Relaxed structures: Fe3Co3Ni

Films of Fe3Co3Ni with (11-20) faces were cut to different thicknesses. Each has the bulk's composition, and bare surfaces. The in-plane lattice was held at the bulk's, and all atoms relaxed.

Fe3Co3Ni (R3m), spin-polarized, relaxed in r2SCAN:
{"group": "R3m", "cell": {"a": 2.512, "c": 43.298}, "sites": [["Co", "3a", 0, 0, 0.2847], ["Co", "3a", 0, 0, 0.5717], ["Co", "3a", 0, 0, 0.8589], ["Fe", "3a", 0, 0, 0.1439], ["Fe", "3a", 0, 0, 0.4275], ["Fe", "3a", 0, 0, 0.9997], ["Ni", "3a", 0, 0, 0.7136]]}

The (11-20) surface of Fe3Co3Ni (R3m), 3.7 Å film, spin-polarized, relaxed in PBEsol:
21
Lattice="14.2836 0 0 -0.426 4.2514 0 0 0 15.4668" pbc="T T F"
Fe 7.962 1.807 6.497
Fe 9.775 4.232 6.504
Co 1.977 0.939 6.637
Fe 14.069 1.972 6.572
Co 5.813 2.992 6.63
Ni 11.917 3.094 6.593
Co 3.695 4.097 6.631
Co 6.059 0.874 7.733
Ni 12.108 0.959 7.733
Co 3.906 1.959 7.733
Fe 9.959 2.147 7.733
Co 1.769 3.08 7.733
Fe 7.79 3.899 7.733
Fe 13.856 4.083 7.733
Co 1.977 0.939 8.83
Co 5.813 2.992 8.837
Co 3.695 4.097 8.836
Fe 14.069 1.972 8.895
Ni 11.917 3.094 8.873
Fe 7.962 1.807 8.97
Fe 9.775 4.232 8.963

The (11-20) surface of Fe3Co3Ni (R3m), 3.7 Å film, spin-polarized, relaxed in r2SCAN:
21
Lattice="14.5067 -0.0041 0 -0.4339 4.33 0 0 0 15.4668" pbc="T T F"
Fe 8.09 1.854 6.486
Fe 9.935 4.278 6.498
Co 2.017 0.974 6.647
Fe 14.275 1.94 6.566
Co 5.903 3.098 6.631
Ni 12.108 3.101 6.608
Co 3.745 4.218 6.644
Ni 12.3 0.922 7.733
Co 6.132 0.954 7.733
Co 3.97 2.061 7.733
Fe 10.12 2.166 7.733
Co 1.786 3.135 7.733
Fe 7.901 3.975 7.733
Fe 14.083 4.101 7.733
Co 2.017 0.974 8.82
Co 5.903 3.098 8.836
Co 3.745 4.218 8.822
Fe 14.275 1.94 8.901
Ni 12.108 3.101 8.859
Fe 8.09 1.854 8.981
Fe 9.935 4.278 8.969

The (11-20) surface of Fe3Co3Ni (R3m), 4.9 Å film, spin-polarized, relaxed in PBEsol:
28
Lattice="14.2836 0 0 -0.426 4.2514 0 0 0 16.7002" pbc="T T F"
Fe 10.205 0.019 6.448
Fe 7.993 1.88 6.44
Fe 14.072 1.947 6.51
Ni 11.921 3.103 6.637
Co 1.943 0.895 6.713
Co 5.826 2.981 6.697
Co 3.679 4.064 6.678
Ni 12.122 0.973 7.647
Co 6.04 0.858 7.669
Co 3.9 1.932 7.684
Fe 9.977 2.171 7.678
Co 1.758 3.027 7.66
Fe 7.79 3.974 7.663
Fe 13.848 4.062 7.711
Fe 10.19 0.045 9.022
Co 1.971 0.901 9.04
Fe 8.003 1.848 9.037
Fe 14.061 1.936 8.989
Co 5.827 2.984 9.031
Co 3.687 4.058 9.016
Ni 11.909 3.099 9.054
Co 6.039 0.855 10.003
Co 3.892 1.938 10.022
Co 1.73 3.021 9.987
Ni 12.134 0.977 10.063
Fe 13.859 4.073 10.19
Fe 9.992 2.145 10.253
Fe 7.78 4.006 10.26

The (11-20) surface of Fe3Co3Ni (R3m), 4.9 Å film, spin-polarized, relaxed in r2SCAN:
28
Lattice="14.5067 -0.0041 0 -0.4339 4.33 0 0 0 16.7002" pbc="T T F"
Fe 8.103 1.906 6.41
Fe 9.969 4.313 6.414
Fe 14.259 1.946 6.457
Co 5.909 3.106 6.71
Ni 12.115 3.113 6.661
Co 3.724 4.192 6.692
Co 1.959 0.926 6.754
Ni 12.318 0.939 7.62
Co 1.795 3.081 7.636
Co 6.126 0.943 7.658
Co 3.962 2.023 7.707
Fe 10.137 2.176 7.663
Fe 7.924 4.018 7.652
Fe 14.065 4.09 7.706
Fe 10.354 0.011 9.037
Fe 8.141 1.853 9.048
Fe 14.282 1.925 8.994
Co 5.91 3.108 9.042
Co 3.745 4.188 8.993
Co 2.012 0.916 9.065
Ni 12.101 3.104 9.08
Co 1.742 3.091 9.946
Co 6.126 0.941 9.99
Ni 12.332 0.948 10.039
Co 3.941 2.027 10.008
Fe 14.042 4.111 10.243
Fe 10.186 2.148 10.286
Fe 7.886 4.071 10.29

The (11-20) surface of Fe3Co3Ni (R3m), 6.2 Å film, spin-polarized, relaxed in PBEsol:
35
Lattice="14.2836 0 0 -0.426 4.2514 0 0 0 17.9336" pbc="T T F"
Fe 10.215 0.04 6.424
Fe 7.964 1.834 6.406
Fe 14.081 1.992 6.51
Ni 11.93 3.133 6.616
Co 3.677 4.043 6.648
Co 1.957 0.912 6.666
Co 5.82 2.93 6.663
Fe 9.961 2.195 7.641
Fe 7.787 3.941 7.636
Co 6.032 0.814 7.709
Ni 12.125 1.002 7.696
Co 3.893 1.911 7.715
Co 1.762 3.043 7.716
Fe 13.866 4.098 7.678
Fe 10.206 0.064 8.967
Co 1.991 0.919 8.967
Fe 7.97 1.802 8.967
Fe 14.077 1.978 8.967
Co 5.799 2.935 8.967
Ni 11.915 3.129 8.967
Co 3.689 4.046 8.967
Co 6.032 0.814 10.224
Ni 12.125 1.002 10.237
Co 3.893 1.911 10.218
Co 1.762 3.043 10.217
Fe 9.961 2.195 10.293
Fe 7.787 3.941 10.298
Fe 13.866 4.098 10.256
Co 1.957 0.912 11.268
Co 5.82 2.93 11.27
Ni 11.93 3.133 11.317
Co 3.677 4.043 11.286
Fe 14.081 1.992 11.424
Fe 10.215 0.04 11.509
Fe 7.964 1.834 11.528

The (11-20) surface of Fe3Co3Ni (R3m), 6.2 Å film, spin-polarized, relaxed in r2SCAN:
35
Lattice="14.5067 -0.0041 0 -0.4339 4.33 0 0 0 17.9336" pbc="T T F"
Fe 10.419 0.048 6.408
Fe 8.078 1.925 6.384
Fe 14.27 1.95 6.435
Ni 12.116 3.126 6.622
Co 1.955 0.949 6.697
Co 5.899 3.037 6.686
Co 3.706 4.151 6.681
Fe 10.123 2.23 7.629
Fe 7.923 4.065 7.605
Fe 14.084 4.067 7.647
Co 6.104 0.888 7.707
Ni 12.348 0.965 7.68
Co 3.946 1.985 7.734
Co 1.784 3.079 7.73
Fe 10.387 0.06 8.967
Co 2.04 0.904 8.967
Fe -0.186 1.913 8.967
Fe 8.078 1.871 8.967
Co 5.886 3.069 8.967
Ni 12.123 3.116 8.967
Co 3.759 4.158 8.967
Co 6.104 0.888 10.227
Co 3.946 1.985 10.2
Co 1.784 3.079 10.203
Ni 12.348 0.965 10.254
Fe 10.123 2.23 10.304
Fe 7.923 4.065 10.329
Fe 14.084 4.067 10.287
Co 1.955 0.949 11.236
Co 5.899 3.037 11.247
Ni 12.116 3.126 11.312
Co 3.706 4.151 11.253
Fe 10.419 0.048 11.526
Fe 8.078 1.925 11.549
Fe 14.27 1.95 11.498
